Relaxed structures: TiTaC2

In TiTaC2, every Ti atom was replaced by V, Zr or Nb. Each began in the structure of TiTaC2, and the atoms and the lattice relaxed within its symmetry.

TiTaC2 (P4mm), relaxed in BEEF-vdW (VASP):
{"group": "P4mm", "cell": {"a": 3.123, "c": 13.225}, "sites": [["C", "1a", 0, 0, 0.1696], ["C", "1a", 0, 0, 0.4988], ["C", "1a", 0, 0, 0.8319], ["C", "1b", 0.5, 0.5, 0.3359], ["C", "1b", 0.5, 0.5, 0.6653], ["C", "1b", 0.5, 0.5, 0.9983], ["Ta", "1a", 0, 0, 0.6647], ["Ta", "1a", 0, 0, 0.9959], ["Ta", "1b", 0.5, 0.5, 0.1725], ["Ti", "1a", 0, 0, 0.3382], ["Ti", "1b", 0.5, 0.5, 0.4974], ["Ti", "1b", 0.5, 0.5, 0.8313]]}

VTaC2 (P4mm), relaxed in BEEF-vdW (VASP):
{"group": "P4mm", "cell": {"a": 3.077, "c": 13.054}, "sites": [["C", "1a", 0, 0, 0.1715], ["C", "1a", 0, 0, 0.4963], ["C", "1a", 0, 0, 0.83], ["C", "1b", 0.5, 0.5, 0.34], ["C", "1b", 0.5, 0.5, 0.6632], ["C", "1b", 0.5, 0.5, 0.9988], ["Ta", "1a", 0, 0, 0.6644], ["Ta", "1a", 0, 0, 0.993], ["Ta", "1b", 0.5, 0.5, 0.1767], ["V", "1a", 0, 0, 0.3416], ["V", "1b", 0.5, 0.5, 0.4927], ["V", "1b", 0.5, 0.5, 0.8319]]}

ZrTaC2 (P4mm), relaxed in r2SCAN (our DFT code):
{"group": "P4mm", "cell": {"a": 3.24, "c": 13.721}, "sites": [["C", "1a", 0, 0, 0.1613], ["C", "1a", 0, 0, 0.5056], ["C", "1a", 0, 0, 0.8353], ["C", "1b", 0.5, 0.5, 0.0036], ["C", "1b", 0.5, 0.5, 0.3263], ["C", "1b", 0.5, 0.5, 0.6682], ["Ta", "1a", 0, 0, 0], ["Ta", "1a", 0, 0, 0.6677], ["Ta", "1b", 0.5, 0.5, 0.1652], ["Zr", "1a", 0, 0, 0.3307], ["Zr", "1b", 0.5, 0.5, 0.5011], ["Zr", "1b", 0.5, 0.5, 0.835]]}

ZrTaC2 (P4mm), relaxed in PBEsol (our DFT code):
{"group": "P4mm", "cell": {"a": 3.216, "c": 13.634}, "sites": [["C", "1a", 0, 0, 0.1618], ["C", "1a", 0, 0, 0.5052], ["C", "1a", 0, 0, 0.8351], ["C", "1b", 0.5, 0.5, 0.0032], ["C", "1b", 0.5, 0.5, 0.3269], ["C", "1b", 0.5, 0.5, 0.6681], ["Ta", "1a", 0, 0, 0.6679], ["Ta", "1a", 0, 0, 0.9998], ["Ta", "1b", 0.5, 0.5, 0.1653], ["Zr", "1a", 0, 0, 0.331], ["Zr", "1b", 0.5, 0.5, 0.501], ["Zr", "1b", 0.5, 0.5, 0.8349]]}

ZrTaC2 (P4mm), relaxed in BEEF-vdW (VASP):
{"group": "P4mm", "cell": {"a": 3.245, "c": 13.75}, "sites": [["C", "1a", 0, 0, 0.1617], ["C", "1a", 0, 0, 0.5051], ["C", "1a", 0, 0, 0.8352], ["C", "1b", 0.5, 0.5, 0.0033], ["C", "1b", 0.5, 0.5, 0.3269], ["C", "1b", 0.5, 0.5, 0.6681], ["Ta", "1a", 0, 0, 0.6677], ["Ta", "1a", 0, 0, 0.9999], ["Ta", "1b", 0.5, 0.5, 0.1653], ["Zr", "1a", 0, 0, 0.3309], ["Zr", "1b", 0.5, 0.5, 0.501], ["Zr", "1b", 0.5, 0.5, 0.8349]]}

NbTaC2 (P4mm), relaxed in PBEsol (our DFT code):
{"group": "P4mm", "cell": {"a": 3.142, "c": 13.35}, "sites": [["C", "1a", 0, 0, 0.1653], ["C", "1a", 0, 0, 0.5023], ["C", "1a", 0, 0, 0.8324], ["C", "1b", 0.5, 0.5, 0.0023], ["C", "1b", 0.5, 0.5, 0.3318], ["C", "1b", 0.5, 0.5, 0.6659], ["Nb", "1a", 0, 0, 0.3351], ["Nb", "1b", 0.5, 0.5, 0.4967], ["Nb", "1b", 0.5, 0.5, 0.8347], ["Ta", "1a", 0, 0, 0.668], ["Ta", "1a", 0, 0, 0.9969], ["Ta", "1b", 0.5, 0.5, 0.1685]]}

NbTaC2 (P4mm), relaxed in BEEF-vdW (VASP):
{"group": "P4mm", "cell": {"a": 3.167, "c": 13.463}, "sites": [["C", "1a", 0, 0, 0.1653], ["C", "1a", 0, 0, 0.5024], ["C", "1a", 0, 0, 0.8323], ["C", "1b", 0.5, 0.5, 0.0024], ["C", "1b", 0.5, 0.5, 0.3318], ["C", "1b", 0.5, 0.5, 0.6658], ["Nb", "1a", 0, 0, 0.3354], ["Nb", "1b", 0.5, 0.5, 0.4964], ["Nb", "1b", 0.5, 0.5, 0.8347], ["Ta", "1a", 0, 0, 0.6681], ["Ta", "1a", 0, 0, 0.9966], ["Ta", "1b", 0.5, 0.5, 0.1688]]}

ZrTaC2 (P4mm), held on the lattice of TiTaC2, relaxed in r2SCAN (our DFT code):
{"group": "P4mm", "cell": {"a": 3.115, "c": 13.187}, "sites": [["C", "1a", 0, 0, 0.1623], ["C", "1a", 0, 0, 0.5045], ["C", "1a", 0, 0, 0.8347], ["C", "1b", 0.5, 0.5, 0.003], ["C", "1b", 0.5, 0.5, 0.3278], ["C", "1b", 0.5, 0.5, 0.6678], ["Ta", "1a", 0, 0, 0.6677], ["Ta", "1a", 0, 0, 0.9996], ["Ta", "1b", 0.5, 0.5, 0.1658], ["Zr", "1a", 0, 0, 0.3318], ["Zr", "1b", 0.5, 0.5, 0.5004], ["Zr", "1b", 0.5, 0.5, 0.8346]]}

ZrTaC2 (P4mm), held on the lattice of TiTaC2, relaxed in PBEsol (our DFT code):
{"group": "P4mm", "cell": {"a": 3.096, "c": 13.107}, "sites": [["C", "1a", 0, 0, 0.1627], ["C", "1a", 0, 0, 0.5041], ["C", "1a", 0, 0, 0.8347], ["C", "1b", 0.5, 0.5, 0.0026], ["C", "1b", 0.5, 0.5, 0.3282], ["C", "1b", 0.5, 0.5, 0.6677], ["Ta", "1a", 0, 0, 0.6678], ["Ta", "1a", 0, 0, 0.9995], ["Ta", "1b", 0.5, 0.5, 0.1659], ["Zr", "1a", 0, 0, 0.332], ["Zr", "1b", 0.5, 0.5, 0.5004], ["Zr", "1b", 0.5, 0.5, 0.8344]]}

ZrTaC2 (P4mm), held on the lattice of TiTaC2, relaxed in BEEF-vdW (VASP):
{"group": "P4mm", "cell": {"a": 3.123, "c": 13.225}, "sites": [["C", "1a", 0, 0, 0.1627], ["C", "1a", 0, 0, 0.5041], ["C", "1a", 0, 0, 0.8346], ["C", "1b", 0.5, 0.5, 0.0027], ["C", "1b", 0.5, 0.5, 0.3282], ["C", "1b", 0.5, 0.5, 0.6677], ["Ta", "1a", 0, 0, 0.6677], ["Ta", "1a", 0, 0, 0.9995], ["Ta", "1b", 0.5, 0.5, 0.1659], ["Zr", "1a", 0, 0, 0.332], ["Zr", "1b", 0.5, 0.5, 0.5003], ["Zr", "1b", 0.5, 0.5, 0.8345]]}
